Li2TaSbS6 (R3)

Li2TaSbS6 was built from NaNbS3 (R3c; itself made from LiNbO3 by substitution) by replacing Nb by Sb, then replacing Na by Li, then making a 1 + 1 superlattice of Sb and Ta (0001) planes (on the ordered crystal's own axes).

How was it computed?
PBEsol: plane-wave DFT (VASP), gave the structure
PBE0@PBE: hybrid DFT (GPAW), at the PBEsol geometry
PET-OMat-S: machine-learned potential, relaxed for itself

Computing times, on virtual CPUs of a shared server
Method | k-points | One run
PBEsol (VASP) | 5×5×5 | not given
r2SCAN (GPAW) | 5×5×5 | 8.9 min on 2 CPUs
PBE0@PBE (GPAW) | 3×3×3 | 2.2 min on 2 CPUs
PET-OMat-S | n/a | under 1 s on 1 CPU
One run is the wall time to compute the 10-atom cell from scratch, at fixed geometry with those k-points, plus any analysis of its bands, orbitals and charges, which differs between methods.

A machine-learned potential finds that this structure, once disturbed, distorts and gains at least 33 meV per atom. The PBE0@PBE k-mesh misses a band edge, which was reached by a step of 0.19 eV along the PBEsol bands. The formation energy's elemental references include the S8 molecule.

Where are the atoms?
data_Li2TaSbS6
_symmetry_space_group_name_H-M 'R3'
_symmetry_Int_Tables_number 146
_cell_length_a 6.28
_cell_length_b 6.28
_cell_length_c 16.733
_cell_angle_alpha 90
_cell_angle_beta 90
_cell_angle_gamma 120
loop_
_atom_site_label
_atom_site_fract_x
_atom_site_fract_y
_atom_site_fract_z
Li1 0 0 0.2952
Li2 0 0 0.7978
S1 0.0144 0.3353 0.0596
S2 0.3568 0.3331 0.2304
Ta1 0 0 0.9893
Sb1 0 0 0.4913

Li has 6 S at 2.43 to 2.62 Å; Ta has 6 S at 2.37 to 2.48 Å; Sb has 6 S at 2.49 to 2.62 Å.

What does the calculation predict?
Method | Band gap (eV) | Formation energy (eV/atom) | Volume per atom (Å³)
PBEsol | 0.09 | −0.688 | 19.05
PBE0@PBE | 1.12 | n/a | n/a
PET-OMat-S | n/a | −0.651 | 19.89

What is known of its stability?
At 0 K, PET-OMat-S finds it unstable against strain.